Ir2CoAl3 (C2/m)

The starting structure is that of IrAl (Pm-3m), with 1/3 of the Ir replaced by Co in one ordered arrangement.

VASP relaxed the cell in PBEsol, with PBE PAW potentials (Al, Co, Ir), a 450 eV cutoff, Gaussian smearing of 0.1 eV. That geometry also served for r2SCAN (VASP). A copy was also relaxed with the machine-learned potential SevenNet-0.

Computing times, on virtual CPUs of a shared server
Method | k-points | One run
PBEsol (VASP) | 8×8×8 | 3.8 min on 12 CPUs
r2SCAN (VASP) | 8×8×8 | 13 min on 16 CPUs
SevenNet-0 | n/a | under 1 s on 1 CPU
One run is the wall time to compute the 12-atom cell from scratch, at fixed geometry with those k-points, plus any analysis of its bands, orbitals and charges, which differs between methods.

The density of states is a broadened average over interpolated bands, and can be 20% or more from the value at the Fermi level itself. The orbitals' densities at the program's own Fermi level add up to more than the PBEsol density of states. Two such values in three are over 10% too low, and some by half. The spins were started parallel, and another order may lie lower.

The crystal is monoclinic (C2/m). Its primitive cell in fractional coordinates:
a, b, c = 4.158, 6.6, 6.57 Å; α, β, γ = 66.62°, 108.45°, 108.36°
Al 0.1591 0.0003 0.3179
Al 0.8409 0.9997 0.6821
Al 0 0.5 0.5
Al 0.5 0 0
Al 0.6682 0.496 0.8404
Al 0.3318 0.504 0.1596
Co 0.0843 0.2529 0.9157
Co 0.9157 0.7471 0.0843
Ir 0.7493 0.2492 0.2494
Ir 0.4178 0.2502 0.5853
Ir 0.5822 0.7498 0.4147
Ir 0.2507 0.7508 0.7506

At 0 K, SevenNet-0 finds no imaginary vibration in a supercell of 24 atoms.

Property | PBEsol | SevenNet-0 | r2SCAN
Formation energy (eV/atom) | −0.833 | −0.849 | n/a
Spin moment per atom (μB) | 0.02 | n/a | 0.10
Volume per atom (Å³) | 12.77 | 13.15 | n/a
Bulk modulus (GPa) | n/a | 198 | n/a
Density of states within 0.4 eV of E_F (states/eV per atom) | 0.34 | n/a | 0.27

It has no band gap in PBEsol, and the states at the Fermi level are mainly Co d and Ir d.